Relaxed structures: Ti3Nb3Ir2

One point defect at a time was put into Ti3Nb3Ir2: Ti vacancy (site 2 of 2); Ir vacancy (site 1 of 2). The perfect cell has 32 atoms. Its lattice was held, and the atoms relaxed.

Ti3Nb3Ir2 (Pmm2), relaxed in r2SCAN:
{"group": "Pmm2", "cell": {"a": 5.075, "b": 5.088, "c": 5.049}, "sites": [["Ir", "1b", 0, 0.5, 0.2519], ["Ir", "1c", 0.5, 0, 0.748], ["Nb", "1a", 0, 0, 0.4985], ["Nb", "2f", 0.2503, 0.5, 0.7549], ["Ti", "1a", 0, 0, 0], ["Ti", "2h", 0.5, 0.2492, 0.2472]]}

Ti3Nb3Ir2 (Pmm2), relaxed in PBEsol:
{"group": "Pmm2", "cell": {"a": 5.033, "b": 5.052, "c": 5.014}, "sites": [["Ir", "1b", 0, 0.5, 0.2516], ["Ir", "1c", 0.5, 0, 0.7482], ["Nb", "1a", 0, 0, 0.5018], ["Nb", "2h", 0.5, 0.2503, 0.2452], ["Ti", "1a", 0, 0, 0.0003], ["Ti", "2f", 0.2493, 0.5, 0.7525]]}

Ti3Nb3Ir2 (Pmm2), relaxed in r2SCAN+D3(BJ):
{"group": "Pmm2", "cell": {"a": 5.052, "b": 5.058, "c": 5.023}, "sites": [["Ir", "1b", 0, 0.5, 0.2518], ["Ir", "1c", 0.5, 0, 0.7483], ["Nb", "1a", 0, 0, 0.4983], ["Nb", "2f", 0.2503, 0.5, 0.7549], ["Ti", "1a", 0, 0, 0], ["Ti", "2h", 0.5, 0.2491, 0.2473]]}

A neutral Ti vacancy (site 2 of 2) in Ti3Nb3Ir2 (Pmm2), 32-atom cell, relaxed in r2SCAN:
31
Lattice="-5.0883 -5.0748 -5.0489 5.0883 5.0748 -5.0489 5.0883 -5.0748 5.0489" pbc="T T T"
Nb 0.023 -0.035 -7.563
Nb -2.577 -3.817 -6.294
Ir -0.02 -2.537 -6.278
Nb 2.514 1.259 -6.26
Nb 2.559 -3.796 -6.246
Nb 2.559 -1.279 -6.246
Ti -0.015 -5.024 -5.035
Ti -0.015 -0.05 -5.035
Ir -2.564 -5.111 -3.773
Ir 2.58 -5.045 -3.775
Ti -1.54 -2.537 -3.778
Ti 1.284 -2.537 -3.802
Ti 4.141 -2.537 -3.831
Ir 2.58 -0.029 -3.775
Ti 3.815 2.537 -3.783
Nb -0.015 -5.034 -2.553
Nb -0.015 -0.041 -2.553
Nb 5.112 0.035 -2.514
Ir 0.009 -7.612 -1.317
Nb 2.559 -3.798 -1.282
Ir -0.027 -2.537 -1.315
Nb 2.559 -1.277 -1.282
Nb 2.512 -6.333 -1.246
Ir 5.102 -2.537 -1.233
Nb 7.603 -1.259 -1.211
Ti 0.01 -5.009 -0.034
Ti 0.01 -0.066 -0.034
Ti 1.257 -2.537 1.239
Ti 3.812 -2.537 1.244
Ir 2.524 -5.039 1.276
Ti 6.366 -2.537 1.266

A neutral Ti vacancy (site 2 of 2) in Ti3Nb3Ir2 (Pmm2), 32-atom cell, relaxed in PBEsol:
31
Lattice="-5.0331 -5.0515 -5.0143 5.0331 5.0515 -5.0143 5.0331 -5.0515 5.0143" pbc="T T T"
Nb 0.02 -0.033 -7.512
Nb -2.548 -3.799 -6.251
Nb 2.532 -3.777 -6.205
Ir -0.02 -2.526 -6.233
Nb 2.532 -1.274 -6.205
Nb 2.49 1.253 -6.221
Ti -0.014 -5.004 -5.003
Ti -0.014 -0.047 -5.003
Ir 2.55 -5.023 -3.75
Ti -1.537 -2.526 -3.754
Ti 1.271 -2.526 -3.775
Ti 4.11 -2.526 -3.798
Ir 2.55 -0.028 -3.75
Ti 3.773 2.526 -3.76
Ir -2.537 -5.088 -3.748
Nb -0.013 -5.011 -2.536
Nb -0.013 -0.041 -2.536
Nb 5.053 0.033 -2.498
Ir 0.008 -7.577 -1.306
Nb 2.53 -3.779 -1.272
Ir -0.026 -2.526 -1.305
Nb 2.53 -1.272 -1.272
Nb 2.486 -6.304 -1.237
Ir 5.048 -2.526 -1.223
Nb 7.523 -1.253 -1.207
Ti 0.01 -4.993 -0.031
Ti 0.01 -0.058 -0.031
Ti 1.242 -2.526 1.233
Ti 3.771 -2.526 1.237
Ir 2.496 -5.015 1.267
Ti 6.299 -2.526 1.255

A neutral Ti vacancy (site 2 of 2) in Ti3Nb3Ir2 (Pmm2), 32-atom cell, relaxed in r2SCAN+D3(BJ):
31
Lattice="-5.058 -5.0516 -5.0226 5.058 5.0516 -5.0226 5.058 -5.0516 5.0226" pbc="T T T"
Nb 0.023 -0.032 -7.525
Nb -2.562 -3.799 -6.26
Nb 2.544 -3.777 -6.215
Ir -0.02 -2.526 -6.243
Nb 2.544 -1.274 -6.215
Nb 2.5 1.254 -6.23
Ti -0.015 -5.002 -5.009
Ti -0.015 -0.049 -5.009
Ir -2.55 -5.084 -3.754
Ir 2.564 -5.022 -3.756
Ti -1.537 -2.526 -3.759
Ti 1.277 -2.526 -3.782
Ti 4.126 -2.526 -3.809
Ir 2.564 -0.029 -3.756
Ti 3.792 2.526 -3.764
Nb -0.015 -5.012 -2.542
Nb -0.015 -0.04 -2.542
Nb 5.081 0.032 -2.502
Ir 0.01 -7.577 -1.305
Nb 2.544 -3.78 -1.275
Ir -0.026 -2.526 -1.308
Nb 2.544 -1.272 -1.275
Nb 2.496 -6.305 -1.237
Ir 5.073 -2.526 -1.228
Nb 7.558 -1.254 -1.207
Ti 0.01 -4.989 -0.033
Ti 0.01 -0.062 -0.033
Ti 1.248 -2.526 1.233
Ti 3.789 -2.526 1.238
Ir 2.508 -5.019 1.269
Ti 6.328 -2.526 1.259

A neutral Ir vacancy (site 1 of 2) in Ti3Nb3Ir2 (Pmm2), 32-atom cell, relaxed in r2SCAN:
{"group": "Imm2", "cell": {"a": 10.15, "b": 10.177, "c": 10.098}, "sites": [["Ir", "2a", 0, 0, 0.1247], ["Ir", "2a", 0, 0, 0.6248], ["Ir", "2b", 0, 0.5, 0.6244], ["Ir", "8e", 0.2494, 0.25, 0.8756], ["Nb", "4c", 0.2465, 0, 0.4985], ["Nb", "4c", 0.2495, 0, 0.9976], ["Nb", "8e", 0.1247, 0.2445, 0.1269], ["Nb", "8e", 0.126, 0.2516, 0.6274], ["Ti", "4c", 0.2433, 0, 0.7494], ["Ti", "4c", 0.2492, 0, 0.2512], ["Ti", "4d", 0, 0.1255, 0.872], ["Ti", "4d", 0, 0.1258, 0.3768], ["Ti", "4d", 0, 0.3728, 0.3804], ["Ti", "4d", 0, 0.374, 0.8679]]}

A neutral Ir vacancy (site 1 of 2) in Ti3Nb3Ir2 (Pmm2), 32-atom cell, relaxed in PBEsol:
{"group": "Imm2", "cell": {"a": 10.066, "b": 10.103, "c": 10.029}, "sites": [["Ir", "2a", 0, 0, 0.1253], ["Ir", "2a", 0, 0, 0.6249], ["Ir", "2b", 0, 0.5, 0.1257], ["Ir", "8e", 0.25, 0.2504, 0.8744], ["Nb", "4d", 0, 0.2469, 0.7516], ["Nb", "4d", 0, 0.2494, 0.2521], ["Nb", "8e", 0.2462, 0.1248, 0.1232], ["Nb", "8e", 0.2487, 0.3743, 0.1226], ["Ti", "4c", 0.1254, 0, 0.8737], ["Ti", "4c", 0.1254, 0, 0.3772], ["Ti", "4c", 0.1256, 0.5, 0.881], ["Ti", "4c", 0.127, 0.5, 0.3706], ["Ti", "4d", 0, 0.2436, 0.5003], ["Ti", "4d", 0, 0.249, 0.9995]]}

A neutral Ir vacancy (site 1 of 2) in Ti3Nb3Ir2 (Pmm2), 32-atom cell, relaxed in r2SCAN+D3(BJ):
{"group": "Imm2", "cell": {"a": 10.103, "b": 10.116, "c": 10.045}, "sites": [["Ir", "2a", 0, 0, 0.1248], ["Ir", "2a", 0, 0, 0.6249], ["Ir", "2b", 0, 0.5, 0.6244], ["Ir", "8e", 0.2495, 0.2499, 0.8755], ["Nb", "4c", 0.2475, 0, 0.4986], ["Nb", "4c", 0.2495, 0, 0.9976], ["Nb", "8e", 0.1246, 0.2455, 0.1269], ["Nb", "8e", 0.1259, 0.2515, 0.6273], ["Ti", "4c", 0.2439, 0, 0.7495], ["Ti", "4c", 0.2492, 0, 0.2511], ["Ti", "4d", 0, 0.1255, 0.8722], ["Ti", "4d", 0, 0.1257, 0.3767], ["Ti", "4d", 0, 0.3731, 0.3795], ["Ti", "4d", 0, 0.3742, 0.8686]]}
